Computed properties of V2Mo2Si7Ge (Cm)

This crystal was built from MoGe2 (I4/mmm) by making a 2 + 2 superlattice of Mo and V (110) planes, then replacing 87.5% of the Ge by Si in an ordered pattern.

The geometry is from r2SCAN (our DFT code, 500 eV cutoff) under symmetry constraints. Values from PBEsol (our DFT code) and the machine-learned potential PET-OMat-S follow a separate relaxation.

Computing times, on virtual CPUs of a shared AMD EPYC server
Method | k-points | One run
r2SCAN (our DFT code) | 7×7×3 | 96 s on 1 CPU
PBEsol (our DFT code) | 7×7×3 | 55 s on 1 CPU
rSCAN (VASP) | 7×7×3 | not given
PET-OMat-S | n/a | under 1 s on 1 CPU
One run is the wall time to compute the 12-atom cell from scratch, at fixed geometry with those k-points, plus any analysis of its bands, orbitals and charges, which differs between methods.

The density of states is a broadened average over interpolated bands, and can be 20% or more from the value at the Fermi level itself.

The crystal is monoclinic (Cm). Its primitive cell in POSCAR format:
V2Mo2Si7Ge
1.0
4.4991 0 0
-2.2496 3.9176 -0.0014
0 -0.0033 8.9873
Si Ge V Mo
7 1 2 2
Direct
0.3373 0.6745 0.9992
0.3356 0.6712 0.5004
0.8351 0.6702 0.2472
0.8341 0.6682 0.7536
0.6652 0.3304 0.0025
0.6647 0.3294 0.4963
0.1645 0.329 0.7539
0.1662 0.3323 0.2466
0.9987 0.9973 0.9998
0.5002 0.0005 0.2482
0.9984 0.9969 0.5018
0.5 0.0001 0.7504

At 0 K, PBEsol finds no imaginary vibration at the zone centre. Its r2SCAN energy of mixing from VMoGe4 and VMoSi4 in the Cmme structure is +10 meV/atom.

Property | Method and value
Formation energy (eV/atom) | r2SCAN gives −0.378, PBEsol gives −0.516, PET-OMat-S gives −0.402
Volume per atom (Å³) | r2SCAN gives 13.20, PBEsol gives 13.11, PET-OMat-S gives 13.47
Bulk modulus (GPa) | r2SCAN gives 196, PBEsol gives 197, PET-OMat-S gives 181
Density of states within 0.4 eV of E_F (states/eV per atom) | r2SCAN gives 0.31, PBEsol gives 0.32
Shear modulus (GPa) | r2SCAN gives 159, PBEsol gives 155, PET-OMat-S gives 138

It has no band gap in r2SCAN, and the states at the Fermi level are mainly V d and Mo d.